Relaxed structures: VMo5

In VMo5, every V atom was replaced by Zr, Nb or W. Each began in the structure of VMo5, and the atoms and the lattice relaxed within its symmetry.

VMo5 (Cmmm), relaxed in r2SCAN+SOC:
{"group": "Cmmm", "cell": {"a": 4.415, "b": 9.364, "c": 4.418}, "sites": [["Mo", "2c", 0, 0.5, 0.5], ["Mo", "4i", 0, 0.3333, 0], ["Mo", "4j", 0, 0.1654, 0.5], ["V", "2a", 0, 0, 0]]}

ZrMo5 (Cmmm), relaxed in r2SCAN+SOC:
{"group": "Cmmm", "cell": {"a": 4.515, "b": 9.679, "c": 4.52}, "sites": [["Mo", "2c", 0, 0.5, 0.5], ["Mo", "4i", 0, 0.3276, 0], ["Mo", "4j", 0, 0.1714, 0.5], ["Zr", "2a", 0, 0, 0]]}

NbMo5 (Cmmm), relaxed in r2SCAN+SOC:
{"group": "Cmmm", "cell": {"a": 4.485, "b": 9.521, "c": 4.491}, "sites": [["Mo", "2c", 0, 0.5, 0.5], ["Mo", "4i", 0, 0.3314, 0], ["Mo", "4j", 0, 0.1681, 0.5], ["Nb", "2a", 0, 0, 0]]}

WMo5 (Cmmm), relaxed in r2SCAN:
{"group": "Cmmm", "cell": {"a": 4.463, "b": 9.471, "c": 4.453}, "sites": [["Mo", "2c", 0, 0.5, 0.5], ["Mo", "4i", 0, 0.3332, 0], ["Mo", "4j", 0, 0.1666, 0.5], ["W", "2a", 0, 0, 0]]}

WMo5 (Cmmm), relaxed in PBEsol:
{"group": "Cmmm", "cell": {"a": 4.431, "b": 9.412, "c": 4.428}, "sites": [["Mo", "2c", 0, 0.5, 0.5], ["Mo", "4i", 0, 0.3333, 0], ["Mo", "4j", 0, 0.1666, 0.5], ["W", "2a", 0, 0, 0]]}

WMo5 (Cmmm), relaxed in r2SCAN+SOC:
{"group": "Cmmm", "cell": {"a": 4.463, "b": 9.47, "c": 4.455}, "sites": [["Mo", "2c", 0, 0.5, 0.5], ["Mo", "4i", 0, 0.3333, 0], ["Mo", "4j", 0, 0.1666, 0.5], ["W", "2a", 0, 0, 0]]}

NbMo5 (Cmmm), held on the lattice of VMo5, relaxed in r2SCAN:
{"group": "Cmmm", "cell": {"a": 4.414, "b": 9.363, "c": 4.418}, "sites": [["Mo", "2c", 0, 0.5, 0.5], ["Mo", "4i", 0, 0.3316, 0], ["Mo", "4j", 0, 0.168, 0.5], ["Nb", "2a", 0, 0, 0]]}

NbMo5 (Cmmm), held on the lattice of VMo5, relaxed in PBEsol:
{"group": "Cmmm", "cell": {"a": 4.385, "b": 9.301, "c": 4.388}, "sites": [["Mo", "2c", 0, 0.5, 0.5], ["Mo", "4i", 0, 0.3318, 0], ["Mo", "4j", 0, 0.1678, 0.5], ["Nb", "2a", 0, 0, 0]]}

NbMo5 (Cmmm), held on the lattice of VMo5, relaxed in r2SCAN+SOC:
{"group": "Cmmm", "cell": {"a": 4.415, "b": 9.364, "c": 4.418}, "sites": [["Mo", "2c", 0, 0.5, 0.5], ["Mo", "4i", 0, 0.3316, 0], ["Mo", "4j", 0, 0.168, 0.5], ["Nb", "2a", 0, 0, 0]]}
